Computed properties of ScLaAgCu (F-43m)

This crystal was derived from CaLaAgCu (F-43m) by replacing Ca by Sc.

Method
Our DFT code relaxed the cell in r2SCAN, with our DFT code's soft PAW datasets, plane waves to 500 eV, Gaussian smearing of 0.1 eV. A copy was also relaxed with PBEsol (our DFT code).

Computing times, on virtual CPUs of a shared AMD EPYC server
Method | k-points | One run
r2SCAN (our DFT code) | 9×9×9 | 31 s on 1 CPU
PBEsol (our DFT code) | 9×9×9 | 17 s on 1 CPU
MGGAC (VASP) | 9×9×9 | not given
r2SCAN+SOC (our DFT code) | 9×9×9 | 60 s on 1 CPU
HSE06 (our DFT code) | 7×7×7 | 30 s on 4 CPUs
HSEsol (our DFT code) | 7×7×7 | 31 s on 4 CPUs
One run is the wall time to compute the 4-atom cell from scratch, at fixed geometry with those k-points, plus any analysis of its bands, orbitals and charges, which differs between methods.

A machine-learned potential finds that this structure, once disturbed, distorts and gains at least 36 meV per atom. The plasma energy is the unscreened one, from the bands' slopes on the Fermi surface, which was sampled on a fine grid of its own, and not on the k-mesh. It is not the plasmon's energy, which is shifted by transitions between bands. Among metals that have been measured, Drude fits to optical data mostly come within 10% of such values for simple and noble metals. They are up to about 40% lower for transition metals and their compounds, and lower still for strongly correlated ones. The product ρλ of resistivity and mean free path follows from the Fermi surface alone, which was sampled on a fine grid of its own, and not on the k-mesh. It assumes one mean free path λ for all electrons, and gives neither ρ nor λ by itself. The smaller it is, the less resistivity a thin film's or wire's surfaces add. As a guide to real films it is rough: among metals that have been measured, fits to resistivity against thickness match it for some, and are larger for most, at times tenfold.

Structure
The crystal is cubic (F-43m). Its primitive cell in extended XYZ format, in Å:
4
Lattice="0 3.563 3.563 3.563 0 3.563 3.563 3.563 0" pbc="T T T"
Sc 0 0 0
Cu 5.344 5.344 5.344
Ag 1.781 1.781 1.781
La 3.563 3.563 3.563

Stability
At 0 K, PBEsol finds almost no stiffness against one strain.

Properties
Formation energy (eV/atom): r2SCAN gives −0.135, PBEsol gives −0.122
Volume per atom (Å³): r2SCAN gives 22.62, PBEsol gives 21.76
Drude plasma energy (mean over directions), in eV: r2SCAN gives 4.39, PBEsol gives 4.22
Resistivity times mean free path, ρλ (mean over directions), in 10⁻¹⁶ Ω m²: r2SCAN gives 12.4, PBEsol gives 12.1

It has no band gap in r2SCAN, and the states at the Fermi level are mainly Sc d and La d. It has none in HSE06 or HSEsol either.